Relaxed structures: Ti2InAl

In Ti2InAl, every Al atom was replaced by Si, Zn or Ga. Each began in the structure of Ti2InAl, and the atoms and the lattice relaxed within its symmetry.

Ti2InAl (P4/mmm), relaxed in rVV10 (VASP):
{"group": "P4/mmm", "cell": {"a": 2.918, "c": 8.359}, "sites": [["Al", "1d", 0.5, 0.5, 0.5], ["In", "1c", 0.5, 0.5, 0], ["Ti", "2g", 0, 0, 0.2726]]}

Ti2InAl (P4/mmm), relaxed in LAK (VASP):
{"group": "P4/mmm", "cell": {"a": 2.934, "c": 8.435}, "sites": [["Al", "1d", 0.5, 0.5, 0.5], ["In", "1c", 0.5, 0.5, 0], ["Ti", "2g", 0, 0, 0.2723]]}

Ti2InAl (P4/mmm), relaxed in MS1 (VASP):
{"group": "P4/mmm", "cell": {"a": 2.896, "c": 8.378}, "sites": [["Al", "1d", 0.5, 0.5, 0.5], ["In", "1c", 0.5, 0.5, 0], ["Ti", "2g", 0, 0, 0.2679]]}

Ti2InAl (P4/mmm), relaxed in WC (SIESTA):
{"group": "P4/mmm", "cell": {"a": 2.888, "c": 8.3}, "sites": [["Al", "1d", 0.5, 0.5, 0.5], ["In", "1c", 0.5, 0.5, 0], ["Ti", "2g", 0, 0, 0.27]]}

Ti2InSi (P4/mmm), relaxed in rVV10 (VASP):
{"group": "P4/mmm", "cell": {"a": 2.913, "c": 8.015}, "sites": [["In", "1c", 0.5, 0.5, 0], ["Si", "1d", 0.5, 0.5, 0.5], ["Ti", "2g", 0, 0, 0.2839]]}

Ti2InSi (P4/mmm), relaxed in LAK (VASP):
{"group": "P4/mmm", "cell": {"a": 2.922, "c": 8.096}, "sites": [["In", "1c", 0.5, 0.5, 0], ["Si", "1d", 0.5, 0.5, 0.5], ["Ti", "2g", 0, 0, 0.2862]]}

Ti2InSi (P4/mmm), relaxed in MS1 (VASP):
{"group": "P4/mmm", "cell": {"a": 2.888, "c": 8.001}, "sites": [["In", "1c", 0.5, 0.5, 0], ["Si", "1d", 0.5, 0.5, 0.5], ["Ti", "2g", 0, 0, 0.2811]]}

Ti2InSi (P4/mmm), relaxed in WC (SIESTA):
{"group": "P4/mmm", "cell": {"a": 2.875, "c": 7.961}, "sites": [["In", "1c", 0.5, 0.5, 0], ["Si", "1d", 0.5, 0.5, 0.5], ["Ti", "2g", 0, 0, 0.2826]]}

Ti2InZn (P4/mmm), relaxed in PBEsol (our DFT code):
{"group": "P4/mmm", "cell": {"a": 2.867, "c": 8.09}, "sites": [["In", "1c", 0.5, 0.5, 0], ["Ti", "2g", 0, 0, 0.274], ["Zn", "1d", 0.5, 0.5, 0.5]]}

Ti2InZn (P4/mmm), relaxed in rVV10 (VASP):
{"group": "P4/mmm", "cell": {"a": 2.92, "c": 8.226}, "sites": [["In", "1c", 0.5, 0.5, 0], ["Ti", "2g", 0, 0, 0.274], ["Zn", "1d", 0.5, 0.5, 0.5]]}

Ti2InZn (P4/mmm), relaxed in LAK (VASP):
{"group": "P4/mmm", "cell": {"a": 2.954, "c": 8.231}, "sites": [["In", "1c", 0.5, 0.5, 0], ["Ti", "2g", 0, 0, 0.2739], ["Zn", "1d", 0.5, 0.5, 0.5]]}

Ti2InZn (P4/mmm), relaxed in MS1 (VASP):
{"group": "P4/mmm", "cell": {"a": 2.906, "c": 8.108}, "sites": [["In", "1c", 0.5, 0.5, 0], ["Ti", "2g", 0, 0, 0.2729], ["Zn", "1d", 0.5, 0.5, 0.5]]}

Ti2InZn (P4/mmm), relaxed in WC (SIESTA):
{"group": "P4/mmm", "cell": {"a": 2.869, "c": 8.143}, "sites": [["In", "1c", 0.5, 0.5, 0], ["Ti", "2g", 0, 0, 0.2746], ["Zn", "1d", 0.5, 0.5, 0.5]]}

Ti2InGa (P4/mmm), relaxed in rVV10 (VASP):
{"group": "P4/mmm", "cell": {"a": 2.931, "c": 8.225}, "sites": [["Ga", "1d", 0.5, 0.5, 0.5], ["In", "1c", 0.5, 0.5, 0], ["Ti", "2g", 0, 0, 0.2746]]}

Ti2InGa (P4/mmm), relaxed in LAK (VASP):
{"group": "P4/mmm", "cell": {"a": 2.947, "c": 8.314}, "sites": [["Ga", "1d", 0.5, 0.5, 0.5], ["In", "1c", 0.5, 0.5, 0], ["Ti", "2g", 0, 0, 0.2755]]}

Ti2InGa (P4/mmm), relaxed in MS1 (VASP):
{"group": "P4/mmm", "cell": {"a": 2.894, "c": 8.229}, "sites": [["Ga", "1d", 0.5, 0.5, 0.5], ["In", "1c", 0.5, 0.5, 0], ["Ti", "2g", 0, 0, 0.2726]]}

Ti2InGa (P4/mmm), relaxed in WC (SIESTA):
{"group": "P4/mmm", "cell": {"a": 2.891, "c": 8.128}, "sites": [["Ga", "1d", 0.5, 0.5, 0.5], ["In", "1c", 0.5, 0.5, 0], ["Ti", "2g", 0, 0, 0.2743]]}

Ti2InGa (P4/mmm), held on the lattice of Ti2InAl, relaxed in r2SCAN (our DFT code):
{"group": "P4/mmm", "cell": {"a": 2.895, "c": 8.343}, "sites": [["Ga", "1d", 0.5, 0.5, 0.5], ["In", "1c", 0.5, 0.5, 0], ["Ti", "2g", 0, 0, 0.2744]]}

Ti2InGa (P4/mmm), held on the lattice of Ti2InAl, relaxed in PBEsol (our DFT code):
{"group": "P4/mmm", "cell": {"a": 2.878, "c": 8.256}, "sites": [["Ga", "1d", 0.5, 0.5, 0.5], ["In", "1c", 0.5, 0.5, 0], ["Ti", "2g", 0, 0, 0.2741]]}

Ti2InGa (P4/mmm), held on the lattice of Ti2InAl, relaxed in rVV10 (VASP):
{"group": "P4/mmm", "cell": {"a": 2.918, "c": 8.359}, "sites": [["Ga", "1d", 0.5, 0.5, 0.5], ["In", "1c", 0.5, 0.5, 0], ["Ti", "2g", 0, 0, 0.2745]]}

Ti2InGa (P4/mmm), held on the lattice of Ti2InAl, relaxed in LAK (VASP):
{"group": "P4/mmm", "cell": {"a": 2.934, "c": 8.436}, "sites": [["Ga", "1d", 0.5, 0.5, 0.5], ["In", "1c", 0.5, 0.5, 0], ["Ti", "2g", 0, 0, 0.275]]}

Ti2InGa (P4/mmm), held on the lattice of Ti2InAl, relaxed in MS1 (VASP):
{"group": "P4/mmm", "cell": {"a": 2.896, "c": 8.379}, "sites": [["Ga", "1d", 0.5, 0.5, 0.5], ["In", "1c", 0.5, 0.5, 0], ["Ti", "2g", 0, 0, 0.2729]]}

Ti2InGa (P4/mmm), held on the lattice of Ti2InAl, relaxed in WC (SIESTA):
{"group": "P4/mmm", "cell": {"a": 2.888, "c": 8.301}, "sites": [["Ga", "1d", 0.5, 0.5, 0.5], ["In", "1c", 0.5, 0.5, 0], ["Ti", "2g", 0, 0, 0.2745]]}
